Crystal record: Cu4Ag4Al (Cm)

This crystal was derived from Ag8Al (I4/mmm) by replacing 50% of the Ag by Au in an ordered pattern, then replacing Au by Cu.

We optimised the atoms and lattice with plane-wave r2SCAN in our DFT code, keeping the symmetry. For comparison we relaxed it with the hybrid HSE06 (our DFT code), PBEsol (our DFT code) and the machine-learned potential PET-OMat-S.

Computing times, on virtual CPUs of a shared AMD EPYC server
Method | k-points | One run
r2SCAN (our DFT code) | 8×8×8 | 4.1 min on 1 CPU
r2SCAN (VASP) | 8×8×8 | not given
PBEsol (our DFT code) | 8×8×8 | 3 min on 1 CPU
r2SCAN+D3(BJ)-ATM+SOC (our DFT code) | 8×8×8 | 2.5 min on 6 CPUs
HSE06 (our DFT code) | 8×8×8 | 95 s on 16 CPUs
HSE12 (our DFT code) | 8×8×8 | 98 s on 16 CPUs
PET-OMat-S | n/a | under 1 s on 1 CPU
One run is the wall time to compute the 9-atom cell from scratch, at fixed geometry with those k-points, plus any analysis of its bands, orbitals and charges, which differs between methods.

HSE06 tends to make a metal's bands too wide and its moments too large, so a GGA is often nearer to measurement. The density of states is a broadened average over interpolated bands, and can be 20% or more from the value at the Fermi level itself.

Monoclinic, Cm (No. 8), with a = 11.755 Å, b = 3.757 Å, c = 8.289 Å, β = 134.7°
Al 2a (0.9916, 0, 0.986)
Cu 2a (0.3436, 0, 0.676), 2a (0.3382, 0, 0.995), 2a (0.9919, 0, 0.663), 2a (0.3388, 0, 0.349)
Ag 2a (0.6732, 0, 0.338), 2a (0.6626, 0, 0.995), 2a (0.9905, 0, 0.325), 2a (0.6695, 0, 0.673)

Property | Method and value
Formation energy (eV/atom) | r2SCAN gives 0.049, HSE06 gives 0.012, PBEsol gives 0.017, PET-OMat-S gives 0.021
Volume per atom (Å³) | r2SCAN gives 14.45, HSE06 gives 14.90, PBEsol gives 14.13, PET-OMat-S gives 14.85
Bulk modulus (GPa) | PET-OMat-S gives 108
Density of states within 0.4 eV of E_F (states/eV per atom) | r2SCAN gives 0.29, HSE06 gives 0.25, PBEsol gives 0.31

It has no band gap in r2SCAN. It has none in HSE06 or HSE12 either.

At 0 K, PET-OMat-S finds no imaginary vibration in a supercell of 72 atoms. In r2SCAN it is unstable against its elements.